Relaxed structures: GaAl3PAs3

One point defect at a time was put into GaAl3PAs3: Al vacancy (next to 4 As); Al-on-P antisite; As vacancy (next to 3 Al and 1 Ga). The perfect cell has 32 atoms. Its lattice was held, and the atoms relaxed.

GaAl3PAs3 (Pm), relaxed in PBEsol:
{"group": "Pm", "cell": {"a": 6.514, "b": 3.966, "c": 6.861, "beta": 90.02}, "sites": [["Al", "1a", 0.5035, 0, 0.8405], ["Al", "1b", 0.0012, 0.5, 0.667], ["Al", "1b", 0.5036, 0.5, 0.3257], ["As", "1a", 0.1262, 0, 0.8362], ["As", "1b", 0.1245, 0.5, 0.3306], ["As", "1b", 0.6247, 0.5, 0.6656], ["Ga", "1a", 0.9887, 0, 0.1668], ["P", "1a", 0.6236, 0, 0.1676]]}

A neutral Al vacancy (next to 4 As) in GaAl3PAs3 (Pm), 32-atom cell, spin-polarized, relaxed in PBEsol:
31
Lattice="-6.5134 0 -6.8599 6.5154 0 -6.8618 6.5144 -7.9311 -0.0009" pbc="T T T"
Ga 6.449 -7.894 -12.681
P 4.063 -3.978 -12.565
Al 3.233 -5.948 -11.469
As 0.806 -1.959 -11.483
Al 3.292 -1.976 -11.49
As 4.084 -5.948 -9.151
Al 6.531 -5.948 -9.147
As -2.463 -1.973 -9.136
Al 0.01 -2.022 -9.131
As 4.052 -1.993 -9.137
As 0.717 -4.196 -8.16
Al 3.195 -7.908 -7.96
Al 9.849 -7.868 -7.974
Al 3.195 -3.989 -7.96
As 7.371 -7.929 -7.948
As 7.371 -3.968 -7.948
Ga -0.066 -4.003 -5.819
P 4.053 -7.919 -5.721
P 10.576 -7.918 -5.705
P 4.053 -3.978 -5.721
Ga 6.447 -7.876 -5.649
Ga 6.447 -4.02 -5.649
As 0.838 -5.948 -4.601
As 0.805 -2.007 -4.622
Al 3.291 -1.989 -4.63
Al 3.334 -5.948 -4.546
As 7.259 -5.948 -4.318
As 4.329 -5.948 -2.277
Al 0.009 -1.944 -2.27
As 7.23 -7.701 -1.3
Al 3.334 -4.029 -1.113

A neutral Al-on-P antisite in GaAl3PAs3 (Pm), 32-atom cell, spin-polarized, relaxed in PBEsol:
32
Lattice="-6.5134 0 -6.8599 6.5154 0 -6.8618 6.5144 -7.9311 -0.0009" pbc="T T T"
P 4.084 -3.97 -12.589
Ga -0.066 0 -12.581
Al 3.347 -5.943 -11.493
Al 3.156 -2.131 -11.425
As 0.73 -2.011 -11.435
As 4.081 -2.015 -9.16
As 4.083 -5.951 -9.146
Al 6.529 -5.974 -9.101
As -2.431 -1.98 -9.145
Al 0.014 -1.957 -9.1
Al -3.378 0 -8.077
As 0.821 -3.966 -7.98
As 7.336 -3.966 -7.981
As 0.906 0 -7.978
Al 3.336 0 -7.986
Al 3.27 -3.981 -7.949
P 4.083 -3.961 -5.728
Ga 6.447 -4.014 -5.715
Ga -0.068 -3.917 -5.714
Al -2.409 0 -5.686
Ga -0.001 0 -5.697
P 4.082 0 -5.726
As 0.729 -5.92 -4.574
As 7.42 -5.939 -4.59
Al 3.155 -5.8 -4.564
As 0.906 -1.992 -4.589
Al 3.346 -1.988 -4.632
As 4.08 -5.916 -2.299
Al 6.521 -5.914 -2.331
Al 0.007 -2.017 -2.33
As 0.717 0 -1.169
Al 3.269 -3.95 -1.088

A neutral As vacancy (next to 3 Al and 1 Ga) in GaAl3PAs3 (Pm), 32-atom cell, spin-polarized, relaxed in PBEsol:
31
Lattice="-6.5134 0 -6.8599 6.5154 0 -6.8618 6.5144 -7.9311 -0.0009" pbc="T T T"
P 4.075 -3.971 -12.553
Ga -0.131 0 -12.603
Al 3.292 -5.962 -11.469
Al 3.259 -1.976 -11.511
As 0.786 -1.926 -11.373
As 4.025 -2.002 -9.169
As 4.176 -6.006 -9.128
As -2.339 -1.925 -9.127
Al 6.682 -6.247 -8.958
Al 0.167 -1.685 -8.957
Al 3.118 0 -8.067
As 7.349 -4.031 -7.971
As 0.834 -3.9 -7.97
Al 3.312 -4.009 -7.941
Al -3.289 0 -7.94
Ga -0.069 0 -6.054
P 3.964 0 -5.799
Ga -0.05 -3.976 -5.655
P 4.074 -3.961 -5.692
Ga 6.465 -3.955 -5.656
P -2.469 0 -5.722
Al 3.258 -5.955 -4.65
As 7.322 -6.012 -4.65
Al 3.291 -1.969 -4.608
As 0.807 -1.919 -4.649
As 0.785 -6.005 -4.512
As 4.024 -5.93 -2.308
Al 6.494 -5.922 -2.327
Al -0.021 -2.009 -2.326
Al 3.311 -3.922 -1.08
As 0.772 0 -1.147
